SrPdTe (P-6m2)

The starting structure is a calculated one from the Alexandria database (agm001266151).

Method
PBEsol: plane-wave DFT (our DFT code), gave the structure
PET-MAD-S 1.6: machine-learned potential, relaxed for itself

Computing times, on virtual CPUs of a shared AMD EPYC server
Method | k-points | One run
PBEsol (our DFT code) | 10×10×9 | 26 s on 1 CPU
r2SCAN (our DFT code) | 10×10×9 | 53 s on 1 CPU
HSE06 (our DFT code) | 8×8×7 | 1.7 min on 2 CPUs
RPA@r2SCAN (VASP) | n/a | not given
PET-MAD-S 1.6 | n/a | under 1 s on 1 CPU
One run is the wall time to compute the 3-atom cell from scratch, at fixed geometry with those k-points, plus any analysis of its bands, orbitals and charges, which differs between methods. The RPA's time for a cell covers about twenty starts of its program, on the primitive cell and several k-meshes, which count as one run.

The plasma energy is the unscreened one, from the bands' slopes on the Fermi surface, which was sampled on a fine grid of its own, and not on the k-mesh. It is not the plasmon's energy, which is shifted by transitions between bands. Among metals that have been measured, Drude fits to optical data mostly come within 10% of such values for simple and noble metals. They are up to about 40% lower for transition metals and their compounds, and lower still for strongly correlated ones. The mean over directions is a root mean square. The product ρλ of resistivity and mean free path follows from the Fermi surface alone, which was sampled on a fine grid of its own, and not on the k-mesh. It assumes one mean free path λ for all electrons, and gives neither ρ nor λ by itself. The smaller it is, the less resistivity a thin film's or wire's surfaces add. As a guide to real films it is rough: among metals that have been measured, fits to resistivity against thickness match it for some, and are larger for most, at times tenfold. The mean over directions is a harmonic one.

Structure
The crystal is hexagonal (P-6m2). Its primitive cell in extended XYZ format, in Å:
3
Lattice="4.5729 0 0 -2.2864 3.9602 0 0 0 4.2856" pbc="T T T"
Sr 0 0 0
Pd 0 2.64 2.143
Te 2.286 1.32 2.143

Properties
Property | Method and value
Formation energy (eV/atom) | PBEsol gives −1.145, PET-MAD-S 1.6 gives −1.315
Volume per atom (Å³) | PBEsol gives 25.87, PET-MAD-S 1.6 gives 26.84
Drude plasma energy (mean over directions), in eV | PBEsol gives 1.72
Resistivity times mean free path, ρλ (mean over directions), in 10⁻¹⁶ Ω m² | PBEsol gives 76.9

It has no band gap in PBEsol.

Stability
At 0 K, PBEsol finds no imaginary vibration in a supercell of 81 atoms. The RPA's numerical error is about 5 meV per atom in a crystal with a clear gap and 15 in one without, or at times three times that, so it doesn't resolve smaller differences. In RPA@r2SCAN (VASP), at the PBEsol geometry and so with some strain energy, this crystal's formation energy from the elements is −1.268 eV/atom.